Relaxed structures: InCu7O4

In InCu7O4, every Cu atom was replaced by Li, Na or Ag. Each began in the structure of InCu7O4, and the atoms and the lattice relaxed within its symmetry.

InCu7O4 (C2/m), relaxed in PBE (Quantum ESPRESSO):
{"group": "C2/m", "cell": {"a": 6.402, "b": 6.04, "c": 9.216, "beta": 99.6}, "sites": [["Cu", "2a", 0, 0, 0], ["Cu", "2b", 0, 0.5, 0], ["Cu", "2c", 0, 0, 0.5], ["Cu", "8j", 0.2133, 0.2446, 0.7777], ["In", "2d", 0, 0.5, 0.5], ["O", "4i", 0.2163, 0, 0.6589], ["O", "4i", 0.2241, 0.5, 0.8923]]}
